Relaxed structures: Cs2Mn3Te4

One point defect at a time was put into Cs2Mn3Te4: Mn vacancy (site 2 of 2); Te vacancy; Cs vacancy. The perfect cell has 36 atoms. Its lattice was held, and the atoms relaxed.

A neutral Mn vacancy (site 2 of 2) in Cs2Mn3Te4 (Ibam), 36-atom cell, spin-polarized, not the ground state, relaxed in r2SCAN:
35
Lattice="-3.3156 -6.5098 -7.786 -3.3156 -6.5098 7.786 -13.2625 0 0" pbc="T T T"
Te -15.159 -8.211 -5.48
Te -4.867 -4.765 -5.455
Te -8.447 -8.218 -5.43
Te -11.411 -4.788 -5.423
Mn -3.336 -6.537 -3.966
Mn -6.627 -9.599 -3.903
Mn -13.26 -3.459 -3.89
Mn -6.635 -3.353 -3.892
Mn -9.925 -6.514 -3.812
Te -4.808 -8.243 -2.353
Te -15.11 -4.8 -2.362
Te -11.371 -8.186 -2.3
Te -8.404 -4.744 -2.32
Cs -14.74 -8.156 -0.186
Cs -11.549 -11.383 -0.06
Cs -18.146 -11.471 0.001
Cs -8.165 -8.096 -0.041
Cs -11.654 -4.908 0.048
Cs -5.074 -4.921 0.012
Cs -1.786 -1.585 0.025
Cs -8.462 -1.633 0.194
Te -4.798 -8.232 2.303
Te -11.457 -8.141 2.344
Te -8.327 -4.956 2.295
Te -15.026 -4.825 2.354
Mn -13.246 -9.524 3.904
Mn -6.648 -9.537 3.878
Mn -16.576 -6.516 3.877
Mn -9.95 -6.359 3.902
Mn -13.117 -3.472 3.905
Mn -6.777 -3.438 3.883
Te -8.436 -8.151 5.447
Te -4.864 -4.821 5.401
Te -15.093 -8.217 5.469
Te -11.578 -4.98 5.522

A neutral Te vacancy in Cs2Mn3Te4 (Ibam), 36-atom cell, spin-polarized, not the ground state, relaxed in r2SCAN:
35
Lattice="-3.3156 -6.5098 -7.786 -3.3156 -6.5098 7.786 -13.2625 0 0" pbc="T T T"
Te -8.349 -8.309 -5.446
Te -11.454 -4.801 -5.431
Te -4.738 -4.754 -5.439
Mn -13.41 -9.639 -3.923
Mn -16.592 -6.566 -3.854
Mn -9.914 -6.566 -3.929
Mn -6.605 -3.428 -3.921
Mn -13.197 -3.308 -3.853
Mn -6.589 -9.653 -3.748
Te -11.532 -8.244 -2.407
Te -8.406 -4.829 -2.36
Te -15.025 -4.782 -2.339
Te -4.838 -8.21 -2.222
Cs -14.812 -8.183 -0.077
Cs -11.628 -4.941 -0.145
Cs -5.13 -4.917 -0.055
Cs -1.772 -1.526 -0.083
Cs -11.529 -11.446 -0.01
Cs -8.17 -8.095 -0.003
Cs -18.119 -11.398 0.138
Cs -8.407 -1.596 0.055
Te -11.455 -8.218 2.252
Te -8.475 -4.821 2.308
Te -12.062 -1.963 2.333
Te -4.65 -7.969 2.436
Mn -13.227 -9.549 3.891
Mn -6.53 -9.455 3.869
Mn -9.993 -6.519 3.886
Mn -16.183 -6.061 3.9
Mn -13.72 -3.793 3.903
Mn -6.635 -3.5 3.895
Te -11.605 -4.887 5.426
Te -8.431 -8.193 5.453
Te -14.954 -8.076 5.454
Te -4.861 -4.819 5.544

A neutral Cs vacancy in Cs2Mn3Te4 (Ibam), 36-atom cell, spin-polarized, not the ground state, relaxed in r2SCAN:
35
Lattice="-3.3156 -6.5098 -7.786 -3.3156 -6.5098 7.786 -13.2625 0 0" pbc="T T T"
Te -11.463 -4.824 -5.474
Te -15.049 -8.231 -5.428
Te -8.47 -8.19 -5.444
Te -4.809 -4.776 -5.433
Mn -13.256 -9.576 -3.857
Mn -6.62 -9.547 -3.934
Mn -9.975 -6.509 -3.865
Mn -3.322 -6.521 -3.906
Mn -13.269 -3.451 -3.895
Mn -6.637 -3.431 -3.898
Te -11.456 -8.221 -2.273
Te -4.825 -8.213 -2.314
Te -15.07 -4.825 -2.345
Te -8.444 -4.796 -2.321
Cs -11.31 -11.584 0
Cs -18.245 -11.53 0
Cs -14.816 -8.129 0
Cs -8.158 -8.067 0
Cs -11.837 -4.823 0
Cs -4.964 -4.806 0
Cs -8.409 -1.589 0
Te -11.456 -8.221 2.273
Te -4.825 -8.213 2.314
Te -15.07 -4.825 2.345
Te -8.444 -4.796 2.321
Mn -13.256 -9.576 3.857
Mn -6.62 -9.547 3.934
Mn -9.975 -6.509 3.865
Mn -3.322 -6.521 3.906
Mn -13.269 -3.451 3.895
Mn -6.637 -3.431 3.898
Te -15.049 -8.231 5.428
Te -8.47 -8.19 5.444
Te -4.809 -4.776 5.433
Te -11.463 -4.824 5.474
